Relaxed structures: Sc3CoGa3Ge2

In Sc3CoGa3Ge2, every Co atom was replaced by Cu or Ru. Each began in the structure of Sc3CoGa3Ge2, and the atoms and the lattice relaxed within its symmetry.

Sc3CoGa3Ge2 (P-62m), relaxed in PBEsol (Quantum ESPRESSO):
{"group": "P-62m", "cell": {"a": 6.584, "c": 3.901}, "sites": [["Co", "1a", 0, 0, 0], ["Ga", "3g", 0, 0.2347, 0.5], ["Ge", "2d", "1/3", "2/3", 0.5], ["Sc", "3f", 0, 0.6005, 0]]}

Sc3CuGa3Ge2 (P-62m), relaxed in PBEsol (Quantum ESPRESSO):
{"group": "P-62m", "cell": {"a": 6.694, "c": 3.885}, "sites": [["Cu", "1a", 0, 0, 0], ["Ga", "3g", 0, 0.2399, 0.5], ["Ge", "2d", "1/3", "2/3", 0.5], ["Sc", "3f", 0, 0.5985, 0]]}

Sc3RuGa3Ge2 (P-62m), relaxed in PBEsol (Quantum ESPRESSO):
{"group": "P-62m", "cell": {"a": 6.609, "c": 4.037}, "sites": [["Ga", "3g", 0, 0.238, 0.5], ["Ge", "2d", "1/3", "2/3", 0.5], ["Ru", "1a", 0, 0, 0], ["Sc", "3f", 0, 0.5827, 0]]}
